Trigonal PbHgSSe from first principles

The starting structure is that of PbS (Fm-3m), with 1/2 of the S replaced by Se and 1/2 of the Pb replaced by Hg in one ordered arrangement.

We optimised the atoms and lattice with plane-wave r2SCAN in VASP, keeping the symmetry. For comparison we relaxed it with PBEsol (VASP) and the machine-learned potential PET-MAD-S 1.6.

Computing times, on virtual CPUs of a shared AMD EPYC server
Method | k-points | One run
r2SCAN (VASP) | 11×11×11 | 4.9 min on 16 CPUs
PBEsol (VASP) | 11×11×11 | 3 min on 6 CPUs
SCAN+rVV10 (VASP) | 11×11×11 | 9.1 min on 8 CPUs
PET-MAD-S 1.6 | n/a | under 1 s on 1 CPU
One run is the wall time to compute the 8-atom cell from scratch, at fixed geometry with those k-points, plus any analysis of its bands, orbitals and charges, which differs between methods.

A machine-learned potential finds that this structure, once disturbed, distorts and gains at least 77 meV per atom. The formation energy's elemental references include the S8 molecule. The density of states is a broadened average over interpolated bands, and can be 20% or more from the value at the Fermi level itself.

{"space_group": "R-3m (No. 166, hexagonal axes)", "abc_angstrom": [4.152, 4.152, 40.205], "angles": [90, 90, 120], "sites": [["S", "6c", 0, 0, 0.2442], ["Se", "3b", 0, 0, 0.5], ["Se", "3a", 0, 0, 0], ["Hg", "6c", 0, 0, 0.1269], ["Pb", "6c", 0, 0, 0.3802]]}

Property | Method and value
Formation energy (eV/atom) | r2SCAN gives −0.371, PBEsol gives −0.308, PET-MAD-S 1.6 gives −0.385
Volume per atom (Å³) | r2SCAN gives 25.01, PBEsol gives 24.12, PET-MAD-S 1.6 gives 25.24
Density of states at E_F (states/eV per atom) | r2SCAN gives 0.10, PBEsol gives 0.14

It has no band gap in r2SCAN, and the states at the Fermi level are mainly Se p and S p.

At 0 K, PET-MAD-S 1.6 finds it unstable against strain.